Relaxed structures from a DFT study of Sb on Al's site in Al2O3 (R-3c)

They can include metastable forms, forms that only their symmetry keeps from distorting, and reference structures, such as a clean host or a free molecule. Many lattices were held, and may come from another functional.

A supercell with the defect (31 Al, 48 O and 1 Sb atoms, charge +2), relaxed in r2SCAN:
80
Lattice="-4.7539 -8.2341 0 -9.5079 0 0 -4.7539 -2.7447 -8.6536" pbc="T T T"
Al -9.537 -8.176 -8.457
Al -7.166 -4.172 -8.457
Al -11.819 -4.12 -8.457
Al -14.261 -8.234 -8.42
O -13.351 -9.611 -7.574
O -8.571 -9.531 -7.586
O -11.159 -8.368 -7.562
O -15.909 -8.334 -7.573
O -13.525 -6.756 -7.574
O -8.783 -6.744 -7.581
O -10.958 -5.489 -7.581
O -6.188 -5.481 -7.563
O -13.475 -4.278 -7.585
O -8.782 -4.233 -7.58
O -6.476 -2.656 -7.586
O -11.176 -2.617 -7.563
Al -11.863 -6.852 -6.734
Al -7.15 -6.848 -6.734
Al -9.51 -2.769 -6.734
Sb -4.754 -2.745 -6.726
Al -16.533 -9.538 -6.235
Al -11.997 -9.549 -6.235
Al -14.255 -5.615 -6.235
Al -9.508 -5.489 -6.25
O -14.954 -9.717 -5.395
O -10.286 -9.715 -5.385
O -12.633 -8.094 -5.396
O -7.866 -8.13 -5.412
O -15.199 -6.894 -5.395
O -10.431 -6.863 -5.414
O -12.614 -5.593 -5.411
O -7.856 -5.604 -5.414
O -5.461 -4.054 -5.388
O -10.236 -4.004 -5.414
O -12.776 -2.703 -5.386
O -8.043 -2.748 -5.411
Al -14.262 -8.234 -4.53
Al -9.497 -8.193 -4.545
Al -11.854 -4.146 -4.546
Al -7.171 -4.129 -4.546
Al -11.887 -6.864 -4.079
Al -7.127 -6.862 -4.079
Al -9.508 -2.741 -4.079
Al -4.753 -2.744 -3.926
O -10.96 -8.238 -3.251
O -6.401 -5.371 -3.251
O -11.162 -2.856 -3.251
O -6.208 -8.233 -3.236
O -13.533 -6.974 -3.235
O -8.774 -6.97 -3.245
O -11.157 -5.382 -3.245
O -8.591 -4.114 -3.245
O -3.826 -4.126 -3.24
O -6.414 -2.857 -3.239
O -8.781 -1.259 -3.236
O -4.021 -1.248 -3.239
Al -9.508 -5.489 -2.413
Al -4.756 -5.503 -2.411
Al -7.141 -1.364 -2.411
Al -2.363 -1.368 -2.411
Al -14.262 -8.234 -1.918
Al -9.501 -8.229 -1.919
Al -11.884 -4.126 -1.919
Al -7.139 -4.113 -1.919
O -7.855 -8.352 -1.081
O -12.615 -8.341 -1.061
O -10.223 -6.751 -1.086
O -5.486 -6.757 -1.061
O -12.812 -5.49 -1.081
O -8.058 -5.479 -1.086
O -10.242 -4.241 -1.086
O -5.486 -4.223 -1.091
O -7.856 -2.629 -1.082
O -3.109 -2.642 -1.092
O -10.422 -1.373 -1.061
O -5.666 -1.372 -1.091
Al -11.854 -6.848 -0.28
Al -7.159 -6.843 -0.28
Al -9.51 -2.779 -0.28
Al -4.754 -2.745 -0.241

A supercell with the defect (63 Al, 96 O and 1 Sb atoms, charge +2), relaxed in r2SCAN:
160
Lattice="9.5079 -5.4894 -4.3268 0 10.9788 -4.3268 9.5079 5.4894 4.3268" pbc="T T T"
Sb 9.508 5.489 -6.726
Al 9.515 2.618 -6.241
Al 7.018 6.919 -6.241
Al 11.99 6.931 -6.241
O 11.153 0.117 -5.411
O 8.575 1.345 -5.399
O 6.408 2.635 -5.411
O 11.152 2.642 -5.412
O 8.801 4.183 -5.387
O 13.529 4.232 -5.411
O 6.22 5.489 -5.412
O 10.993 5.53 -5.387
O 4.032 6.75 -5.411
O 8.73 6.755 -5.387
O 13.563 6.754 -5.399
O 11.152 8.337 -5.412
O 6.385 8.369 -5.399
O 8.586 9.6 -5.411
O 13.338 9.601 -5.411
Al 9.512 0 -4.556
Al 4.752 8.23 -4.556
Al 14.259 8.238 -4.556
Al 7.087 4.104 -4.535
Al 11.918 4.085 -4.535
Al 9.519 8.278 -4.535
Al 9.474 -2.684 -4.136
Al 7.125 1.364 -4.081
Al 11.886 1.362 -4.084
Al 4.745 5.493 -4.084
Al 14.272 5.488 -4.081
Al 16.603 9.547 -4.136
Al 2.446 9.605 -4.136
Al 7.127 9.616 -4.081
Al 11.893 9.612 -4.084
Al 9.508 5.489 -3.917
O 10.442 -4.041 -3.259
O 7.862 2.861 -3.253
O 12.607 5.378 -3.253
O 8.055 8.229 -3.253
O 0.787 9.445 -3.259
O 17.294 11.064 -3.259
O 7.854 -2.88 -3.235
O 5.485 -1.263 -3.247
O 10.232 -1.26 -3.249
O 8.054 -0.003 -3.244
O 12.806 0.001 -3.247
O 5.482 1.263 -3.248
O 10.236 1.261 -3.247
O 14.989 1.26 -3.243
O 3.105 2.857 -3.243
O 12.611 2.851 -3.244
O 5.672 4.122 -3.244
O 10.435 4.107 -3.236
O 15.181 4.116 -3.248
O 3.106 5.377 -3.247
O 7.848 5.377 -3.236
O 5.482 6.973 -3.247
O 10.241 6.983 -3.236
O 14.991 6.976 -3.244
O 3.301 8.237 -3.249
O 12.806 8.234 -3.247
O 17.583 8.242 -3.235
O 5.479 9.495 -3.244
O 10.242 9.495 -3.244
O 14.991 9.491 -3.249
O 3.087 11.106 -3.235
O 7.861 11.089 -3.248
O 12.612 11.09 -3.247
O 10.43 12.351 -3.243
Al 7.13 -1.355 -2.403
Al 11.88 -1.35 -2.407
Al 4.752 2.747 -2.407
Al 9.504 2.729 -2.389
Al 14.261 2.742 -2.407
Al 2.399 6.854 -2.407
Al 7.119 6.873 -2.389
Al 11.9 6.866 -2.389
Al 16.624 6.853 -2.403
Al 4.769 10.971 -2.403
Al 9.51 10.979 -2.407
Al 14.245 10.964 -2.407
Al 4.765 0.001 -1.934
Al 9.505 0.002 -1.918
Al 14.257 -0.001 -1.927
Al 2.379 4.121 -1.927
Al 7.126 4.115 -1.901
Al 11.889 4.114 -1.901
Al 16.632 4.125 -1.934
Al 4.757 8.236 -1.918
Al 9.509 8.239 -1.901
Al 14.262 8.23 -1.918
Al 7.127 12.341 -1.934
Al 11.888 12.347 -1.927
O 3.841 -1.369 -1.086
O 1.643 -0.103 -1.06
O 6.406 -0.108 -1.084
O 11.154 -0.116 -1.084
O 15.911 -0.118 -1.083
O 4.04 1.484 -1.088
O 8.779 1.483 -1.082
O 13.534 1.483 -1.082
O 18.283 1.475 -1.06
O 1.45 2.748 -1.083
O 6.212 2.745 -1.081
O 10.962 2.743 -1.078
O 15.711 2.757 -1.088
O 4.025 4.005 -1.081
O 8.781 4.008 -1.083
O 13.532 4.008 -1.081
O 18.28 4.011 -1.086
O 6.402 5.603 -1.078
O 11.154 5.601 -1.083
O 15.906 5.602 -1.084
O 3.83 6.866 -1.084
O 8.588 6.859 -1.083
O 13.341 6.861 -1.082
O 6.403 8.123 -1.082
O 11.159 8.122 -1.078
O 8.779 9.716 -1.081
O 13.539 9.718 -1.084
O 6.211 10.974 -1.084
O 10.964 10.98 -1.082
O 8.773 12.227 -1.088
O 6.402 13.826 -1.086
O 11.162 13.838 -1.083
O 8.597 15.096 -1.06
Al 2.413 1.391 -0.286
Al 16.605 1.394 -0.286
Al 9.506 13.683 -0.286
Al 7.132 1.372 -0.243
Al 11.883 1.371 -0.243
Al 4.753 5.491 -0.243
Al 9.508 5.489 -0.237
Al 14.262 5.491 -0.243
Al 7.13 9.605 -0.243
Al 11.887 9.606 -0.243
Al 9.51 2.742 0.245
Al 4.769 2.753 0.235
Al 14.247 2.754 0.235
Al 7.128 6.861 0.245
Al 11.886 6.864 0.245
Al 9.507 10.961 0.235
O 5.672 1.371 1.08
O 15.175 1.37 1.077
O 3.107 2.641 1.077
O 7.861 2.634 1.084
O 12.612 2.632 1.081
O 5.482 4.23 1.081
O 10.234 4.229 1.087
O 8.054 5.491 1.087
O 12.804 5.49 1.084
O 10.236 6.748 1.087
O 7.859 8.343 1.084
O 10.43 9.606 1.081
O 7.859 10.871 1.08
O 10.242 12.457 1.077
Al 7.128 4.118 1.901
Al 11.885 4.114 1.901
Al 9.51 8.236 1.901
Al 9.508 5.489 2.392

A supercell with the defect (31 Al, 48 O and 1 Sb atoms, charge +2), relaxed in HSE06:
80
Lattice="-4.7509 -8.2288 0 -9.5018 0 0 -4.7509 -2.7429 -8.6486" pbc="T T T"
Al -9.532 -8.172 -8.451
Al -7.161 -4.169 -8.451
Al -11.813 -4.117 -8.451
Al -14.253 -8.229 -8.414
O -13.341 -9.605 -7.57
O -8.572 -9.533 -7.58
O -11.153 -8.363 -7.558
O -15.9 -8.33 -7.569
O -13.517 -6.75 -7.57
O -8.779 -6.74 -7.576
O -10.951 -5.485 -7.576
O -6.184 -5.478 -7.559
O -13.471 -4.267 -7.578
O -8.776 -4.231 -7.576
O -6.463 -2.656 -7.58
O -11.168 -2.615 -7.559
Al -11.855 -6.847 -6.731
Al -7.146 -6.844 -6.731
Al -9.504 -2.767 -6.731
Sb -4.751 -2.743 -6.716
Al -16.523 -9.533 -6.231
Al -11.989 -9.543 -6.231
Al -14.247 -5.611 -6.231
Al -9.502 -5.486 -6.245
O -14.944 -9.711 -5.393
O -10.277 -9.712 -5.386
O -12.625 -8.089 -5.393
O -7.862 -8.125 -5.409
O -15.189 -6.89 -5.393
O -10.425 -6.858 -5.411
O -12.607 -5.59 -5.409
O -7.852 -5.601 -5.411
O -10.23 -4.002 -5.411
O -5.457 -4.048 -5.388
O -12.772 -2.702 -5.387
O -8.037 -2.746 -5.409
Al -14.253 -8.229 -4.528
Al -9.492 -8.188 -4.544
Al -11.847 -4.144 -4.544
Al -7.167 -4.126 -4.544
Al -11.88 -6.86 -4.076
Al -7.123 -6.858 -4.076
Al -9.503 -2.74 -4.076
Al -4.751 -2.742 -3.919
O -10.953 -8.233 -3.25
O -6.204 -8.228 -3.234
O -13.525 -6.97 -3.233
O -8.769 -6.966 -3.243
O -11.151 -5.379 -3.243
O -6.397 -5.367 -3.25
O -8.586 -4.111 -3.243
O -3.824 -4.124 -3.238
O -11.155 -2.855 -3.249
O -6.41 -2.855 -3.237
O -8.776 -1.258 -3.234
O -4.019 -1.248 -3.237
Al -9.502 -5.486 -2.412
Al -4.754 -5.5 -2.41
Al -7.137 -1.362 -2.41
Al -2.361 -1.367 -2.41
Al -14.253 -8.229 -1.916
Al -9.494 -8.224 -1.916
Al -11.877 -4.124 -1.917
Al -7.135 -4.11 -1.917
O -12.606 -8.335 -1.061
O -7.849 -8.347 -1.08
O -5.484 -6.752 -1.062
O -10.217 -6.747 -1.085
O -12.804 -5.487 -1.079
O -8.054 -5.475 -1.085
O -10.235 -4.239 -1.085
O -5.483 -4.221 -1.091
O -7.852 -2.626 -1.08
O -3.107 -2.64 -1.091
O -10.415 -1.374 -1.061
O -5.663 -1.371 -1.09
Al -11.847 -6.844 -0.281
Al -7.154 -6.838 -0.281
Al -9.505 -2.777 -0.281
Al -4.751 -2.743 -0.241

A supercell with the defect (31 Al, 48 O and 1 Sb atoms, charge +2), relaxed in PBEsol:
80
Lattice="-4.7727 -8.2666 0 -9.5455 0 0 -4.7727 -2.7555 -8.6721" pbc="T T T"
Al -9.577 -8.207 -8.472
Al -7.195 -4.191 -8.473
Al -11.865 -4.136 -8.473
Al -14.318 -8.267 -8.435
O -13.404 -9.649 -7.591
O -8.598 -9.562 -7.6
O -15.973 -8.367 -7.59
O -11.204 -8.404 -7.577
O -13.579 -6.781 -7.591
O -8.819 -6.768 -7.597
O -10.999 -5.511 -7.597
O -6.21 -5.501 -7.579
O -13.526 -4.305 -7.599
O -8.819 -4.252 -7.597
O -6.512 -2.664 -7.6
O -11.223 -2.625 -7.579
Al -11.91 -6.88 -6.752
Al -7.178 -6.874 -6.752
Al -9.549 -2.779 -6.752
Sb -4.773 -2.756 -6.746
Al -9.546 -5.511 -6.26
Al -16.6 -9.575 -6.245
Al -12.045 -9.588 -6.245
Al -14.311 -5.637 -6.245
O -15.011 -9.758 -5.408
O -10.329 -9.756 -5.391
O -7.897 -8.159 -5.423
O -12.683 -8.123 -5.408
O -15.262 -6.922 -5.407
O -10.474 -6.89 -5.425
O -12.662 -5.618 -5.423
O -7.887 -5.628 -5.425
O -5.479 -4.071 -5.394
O -10.276 -4.019 -5.426
O -8.078 -2.76 -5.422
O -12.828 -2.71 -5.393
Al -9.534 -8.226 -4.558
Al -11.902 -4.164 -4.559
Al -7.2 -4.145 -4.559
Al -14.318 -8.267 -4.543
Al -11.934 -6.891 -4.085
Al -7.156 -6.889 -4.085
Al -9.547 -2.753 -4.085
Al -4.773 -2.754 -3.934
O -11.002 -8.271 -3.258
O -8.81 -6.999 -3.251
O -11.203 -5.402 -3.251
O -6.428 -5.391 -3.258
O -8.624 -4.13 -3.252
O -11.207 -2.869 -3.257
O -6.231 -8.265 -3.242
O -13.587 -7.003 -3.241
O -3.838 -4.144 -3.248
O -6.442 -2.87 -3.247
O -8.818 -1.262 -3.242
O -4.038 -1.25 -3.247
Al -9.546 -5.511 -2.421
Al -4.775 -5.525 -2.419
Al -7.17 -1.369 -2.419
Al -2.373 -1.373 -2.419
Al -14.318 -8.267 -1.919
Al -9.538 -8.262 -1.921
Al -11.931 -4.143 -1.921
Al -7.168 -4.129 -1.921
O -12.665 -8.376 -1.061
O -7.885 -8.388 -1.084
O -10.262 -6.777 -1.089
O -5.507 -6.783 -1.062
O -12.865 -5.512 -1.083
O -8.092 -5.5 -1.088
O -10.282 -4.261 -1.089
O -5.507 -4.241 -1.095
O -3.121 -2.652 -1.096
O -7.887 -2.637 -1.084
O -10.465 -1.378 -1.061
O -5.69 -1.378 -1.095
Al -11.9 -6.875 -0.284
Al -7.188 -6.87 -0.284
Al -9.549 -2.791 -0.284
Al -4.773 -2.756 -0.246
